Crystal record: Y2Ag2SeS3 (Cm)

This crystal was modelled from YAgS2 (C2/m) by replacing 25% of the S by Se in an ordered pattern.

We optimised the atoms and lattice with plane-wave HSE06 in our DFT code, keeping the symmetry. We then ran revTPSS (VASP) on the result. For comparison we relaxed it with r2SCAN (our DFT code) and the machine-learned potential PET-OMAD-S.

Computing times, on virtual CPUs of a shared AMD EPYC server
Method | k-points | One run
HSE06 (our DFT code) | 5×3×5 | 92 s on 2 CPUs
r2SCAN (our DFT code) | 6×4×6 | 80 s on 1 CPU
revTPSS (VASP) | 6×4×6 | not given
MVS (VASP) | 6×4×6 | not given
r2SCAN0 (VASP) | 4×2×4 | not given
PET-OMAD-S | n/a | under 1 s on 1 CPU
One run is the wall time to compute the 8-atom cell from scratch, at fixed geometry with those k-points, plus any analysis of its bands, orbitals and charges, which differs between methods. Semilocal runs correct the energies, forces and stresses of HSE06 (our DFT code) for a coarse k-mesh, and a single run's time leaves them out.

The formation energy's elemental references include the S8 molecule.

The crystal is monoclinic (Cm). Its primitive cell in extended XYZ format, in Å:
8
Lattice="0 4.051 0 -3.2356 0 6.2643 7.6736 -2.0255 0.0159" pbc="T T T"
Se -1.017 0 6.072
S 5.435 2.025 0.141
S 3.829 0 3.284
S 0.702 2.025 2.981
Y 1.477 0 4.681
Y 3.074 2.025 1.602
Ag -0.164 0 1.567
Ag 4.415 2.025 4.793

Property | Method and value
Band gap (eV) | HSE06 gives 2.91, r2SCAN gives 2.34, revTPSS gives 2.02
Formation energy (eV/atom) | HSE06 gives −1.519, r2SCAN gives −1.541, PET-OMAD-S gives −1.328
Volume per atom (Å³) | HSE06 gives 24.37, r2SCAN gives 24.24, PET-OMAD-S gives 23.14
Bulk modulus (GPa) | PET-OMAD-S gives 54
Harmonic-mean hole mass (m_e) | r2SCAN gives 0.46
Shear modulus (GPa) | PET-OMAD-S gives 22
Debye temperature from elasticity (K) | PET-OMAD-S gives 241

In HSE06 the gap is direct. r2SCAN0 typically makes a semiconductor's gap 0.7 eV too wide. The hybrid r2SCAN0 in the program VASP disagrees on the band gap, giving 3.88 eV.

At 0 K, HSE06 finds no imaginary vibration at the zone centre. Its HSE06 energy of mixing from YAgS2 and YAgSe2 in the C2/m structure is +5 meV/atom.